Relaxed structures: Ag

Biaxial strain was applied to pure Ag in the (001) plane. Positive strain is tensile. The atoms and the rest of the lattice relaxed, so that the only stress is the imposed one.

Ag (C2/m), -2.4% biaxial strain in the (001) plane, relaxed in PBE (Quantum ESPRESSO):
{"group": "C2/m", "cell": {"a": 4.014, "b": 4.069, "c": 2.921, "beta": 132.84}, "sites": [["Ag", "2c", 0, 0, 0.5]]}

Ag (C2/m), -1.2% biaxial strain in the (001) plane, relaxed in PBE (Quantum ESPRESSO):
{"group": "C2/m", "cell": {"a": 4.063, "b": 4.119, "c": 2.914, "beta": 133.68}, "sites": [["Ag", "2c", 0, 0, 0.5]]}

Ag (C2/m), +1.2% biaxial strain in the (001) plane, relaxed in PBE (Quantum ESPRESSO):
{"group": "C2/m", "cell": {"a": 4.075, "b": 4.219, "c": 2.901, "beta": 134.17}, "sites": [["Ag", "2c", 0, 0, 0.5]]}

Ag (C2/m), +2.4% biaxial strain in the (001) plane, relaxed in PBE (Quantum ESPRESSO):
{"group": "C2/m", "cell": {"a": 3.995, "b": 4.269, "c": 2.893, "beta": 133.3}, "sites": [["Ag", "2c", 0, 0, 0.5]]}

Ag (C2/m), +2.4% biaxial strain in the (001) plane, other dimensions held, relaxed in PBE (Quantum ESPRESSO):
{"group": "C2/m", "cell": {"a": 4.147, "b": 4.269, "c": 2.941, "beta": 134.29}, "sites": [["Ag", "2c", 0, 0, 0.5]]}
